Relaxed structures: MgNb2Rh3

Films of MgNb2Rh3 with (110) faces were cut to different thicknesses. Each has the bulk's composition, and bare surfaces. The in-plane lattice was held at the bulk's, and all atoms relaxed.

MgNb2Rh3 (P4/mmm), relaxed in r2SCAN:
{"group": "P4/mmm", "cell": {"a": 2.934, "c": 10.744}, "sites": [["Mg", "1a", 0, 0, 0], ["Nb", "2g", 0, 0, 0.3244], ["Rh", "1d", 0.5, 0.5, 0.5], ["Rh", "2h", 0.5, 0.5, 0.1623]]}

MgNb2Rh3 (P4/mmm), relaxed in PBEsol:
{"group": "P4/mmm", "cell": {"a": 2.91, "c": 10.755}, "sites": [["Mg", "1a", 0, 0, 0], ["Nb", "2g", 0, 0, 0.3254], ["Rh", "1d", 0.5, 0.5, 0.5], ["Rh", "2h", 0.5, 0.5, 0.1637]]}

The (110) surface of MgNb2Rh3 (P4/mmm), 4.1 Å film, relaxed in r2SCAN:
12
Lattice="10.7446 0 0 0 4.1493 0 0 0 15.0635" pbc="T T F"
Nb 3.64 2.075 6.376
Nb 7.104 2.075 6.376
Mg 0 2.075 6.482
Rh 2.219 0 6.595
Rh 5.372 0 6.639
Rh 8.526 0 6.595
Rh 5.372 2.075 8.424
Rh 2.219 2.075 8.468
Rh 8.526 2.075 8.468
Mg 0 0 8.581
Nb 3.64 0 8.688
Nb 7.104 0 8.688

The (110) surface of MgNb2Rh3 (P4/mmm), 4.1 Å film, relaxed in PBEsol:
12
Lattice="10.7549 0 0 0 4.115 0 0 0 15.0635" pbc="T T F"
Nb 3.642 2.058 6.388
Nb 7.113 2.058 6.388
Mg 0 2.058 6.464
Rh 2.206 0 6.601
Rh 5.377 0 6.649
Rh 8.549 0 6.601
Rh 5.377 2.058 8.415
Rh 2.206 2.058 8.463
Rh 8.549 2.058 8.463
Mg 0 0 8.599
Nb 3.642 0 8.675
Nb 7.113 0 8.675

The (110) surface of MgNb2Rh3 (P4/mmm), 6.2 Å film, relaxed in r2SCAN:
18
Lattice="10.7446 0 0 0 4.1493 0 0 0 17.127" pbc="T T F"
Mg 0 2.075 6.204
Rh 1.891 0 6.493
Rh 8.853 0 6.493
Rh 5.372 0 6.634
Nb 3.399 2.075 6.648
Nb 7.346 2.075 6.648
Mg 0 0 8.564
Nb 3.519 0 8.564
Nb 7.226 0 8.564
Rh 1.673 2.075 8.564
Rh 5.372 2.075 8.564
Rh 9.072 2.075 8.564
Rh 5.372 0 10.493
Nb 3.399 2.075 10.479
Nb 7.346 2.075 10.479
Rh 1.891 0 10.634
Rh 8.853 0 10.634
Mg 0 2.075 10.923

The (110) surface of MgNb2Rh3 (P4/mmm), 6.2 Å film, relaxed in PBEsol:
18
Lattice="10.7549 0 0 0 4.115 0 0 0 17.127" pbc="T T F"
Mg 0 2.058 6.204
Rh 1.894 0 6.514
Rh 8.861 0 6.514
Rh 5.377 0 6.651
Nb 3.411 2.058 6.659
Nb 7.343 2.058 6.659
Mg 0 0 8.564
Nb 3.533 0 8.564
Nb 7.222 0 8.564
Rh 1.688 2.058 8.564
Rh 5.377 2.058 8.564
Rh 9.067 2.058 8.564
Rh 5.377 0 10.476
Nb 3.411 2.058 10.468
Nb 7.343 2.058 10.468
Rh 1.894 0 10.613
Rh 8.861 0 10.613
Mg 0 2.058 10.923

The (110) surface of MgNb2Rh3 (P4/mmm), 8.3 Å film, relaxed in r2SCAN:
24
Lattice="10.7446 0 0 0 4.1493 0 0 0 19.1905" pbc="T T F"
Mg 0 2.075 6.158
Rh 2.002 0 6.441
Rh 8.742 0 6.441
Rh 5.372 0 6.697
Nb 3.502 2.075 6.685
Nb 7.243 2.075 6.685
Mg 0 0 8.406
Rh 1.633 2.075 8.493
Rh 9.112 2.075 8.493
Rh 5.372 2.075 8.61
Nb 3.424 0 8.654
Nb 7.321 0 8.654
Nb 3.424 2.075 10.537
Nb 7.321 2.075 10.537
Rh 5.372 0 10.581
Rh 1.633 0 10.697
Rh 9.112 0 10.697
Mg 0 2.075 10.784
Nb 3.502 0 12.505
Nb 7.243 0 12.505
Rh 5.372 2.075 12.493
Rh 2.002 2.075 12.749
Rh 8.742 2.075 12.749
Mg 0 0 13.033

The (110) surface of MgNb2Rh3 (P4/mmm), 8.3 Å film, relaxed in PBEsol:
24
Lattice="10.7549 0 0 0 4.115 0 0 0 19.1905" pbc="T T F"
Mg 0 2.058 6.172
Rh 2.006 0 6.467
Rh 8.749 0 6.467
Rh 5.377 0 6.717
Nb 3.512 2.058 6.709
Nb 7.243 2.058 6.709
Mg 0 0 8.415
Rh 1.649 2.058 8.507
Rh 9.106 2.058 8.507
Rh 5.377 2.058 8.62
Nb 3.436 0 8.66
Nb 7.319 0 8.66
Nb 3.436 2.058 10.531
Nb 7.319 2.058 10.531
Rh 5.377 0 10.571
Rh 1.649 0 10.684
Rh 9.106 0 10.684
Mg 0 2.058 10.776
Nb 3.512 0 12.482
Nb 7.243 0 12.482
Rh 5.377 2.058 12.473
Rh 2.006 2.058 12.724
Rh 8.749 2.058 12.724
Mg 0 0 13.018
